Relaxed structures: CaCo2As2

One point defect at a time was put into CaCo2As2: Ca vacancy; Co vacancy. The perfect cell has 25 atoms. Its lattice was held, and the atoms relaxed.

A neutral Ca vacancy in CaCo2As2 (I4/mmm), 25-atom cell, spin-polarized, relaxed in PBE (VASP):
{"group": "I4/m", "cell": {"a": 8.98, "c": 10.27}, "sites": [["As", "4e", 0, 0, 0.3662], ["As", "16i", 0.0974, 0.7038, 0.1355], ["Ca", "8h", 0.1024, 0.6972, 0.5], ["Co", "4d", 0, 0.5, 0.25], ["Co", "16i", 0.1011, 0.2013, 0.2543]]}

A neutral Co vacancy in CaCo2As2 (I4/mmm), 25-atom cell, spin-polarized, relaxed in PBE (VASP):
{"group": "I-4", "cell": {"a": 8.98, "c": 10.27}, "sites": [["As", "4e", 0, 0, 0.1355], ["As", "8g", 0.0941, 0.6898, 0.6437], ["As", "8g", 0.0985, 0.6999, 0.3664], ["Ca", "2b", 0, 0, 0.5], ["Ca", "8g", 0.1007, 0.6983, 0.9986], ["Co", "2c", 0, 0.5, 0.25], ["Co", "8g", 0.1023, 0.1961, 0.751], ["Co", "8g", 0.1048, 0.1987, 0.252]]}
